Computed properties of Mg3Cd5O8 (P3m1)

Mg3Cd5O8 was derived from Mg3Zn5O8 (P3m1; itself made from ZnO by substitution) by replacing Zn by Cd.

How was it computed?
Structure relaxed by PBEsol in the program VASP. Also run on that structure: mBJ (VASP) and LDA (GPAW). Relaxed separately: the machine-learned potential MACE-MPA-0.

Computing times, on virtual CPUs of a shared server
Method | k-points | One run
PBEsol (VASP) | 8×8×1 | not given
LDA (GPAW) | 8×8×1 | 4.2 min on 2 CPUs
mBJ (VASP) | 8×8×1 | not given
HSE06@PBE (GPAW) | 5×5×1 | 5.1 min on 6 CPUs
MACE-MPA-0 | n/a | under 1 s on 1 CPU
One run is the wall time to compute the 16-atom cell from scratch, at fixed geometry with those k-points, plus any analysis of its bands, orbitals and charges, which differs between methods.

Where are the atoms?
Trigonal, P3m1 (No. 156), with a = 3.449 Å, c = 22.710 Å
O 1c (2/3, 1/3, 0.2210), 1b (1/3, 2/3, 0.0860), 1c (2/3, 1/3, 0.4640), 1b (1/3, 2/3, 0.3300), 1c (2/3, 1/3, 0.7330), 1b (1/3, 2/3, 0.5979), 1c (2/3, 1/3, 0.9770), 1b (1/3, 2/3, 0.8420)
Mg 1b (1/3, 2/3, 0), 1b (1/3, 2/3, 0.2440), 1b (1/3, 2/3, 0.7560)
Cd 1c (2/3, 1/3, 0.1241), 1c (2/3, 1/3, 0.3678), 1c (2/3, 1/3, 0.6360), 1b (1/3, 2/3, 0.5017), 1c (2/3, 1/3, 0.8801)

Mg has 4 O at 1.95 to 2.06 Å; Cd has 4 O at 2.17 to 2.20 Å.

What does the calculation predict?
Property | Method and value
Band gap (eV) | mBJ gives 1.59, LDA gives 0.12
Volume per atom (Å³) | PBEsol gives 14.62, MACE-MPA-0 gives 15.17
Bulk modulus (GPa) | MACE-MPA-0 gives 92
Harmonic-mean electron mass (m_e) | mBJ gives 0.481
Harmonic-mean hole mass (m_e) | mBJ gives 1.47

What is known of its stability?
At 0 K, MACE-MPA-0 finds no imaginary vibration in a supercell of 64 atoms.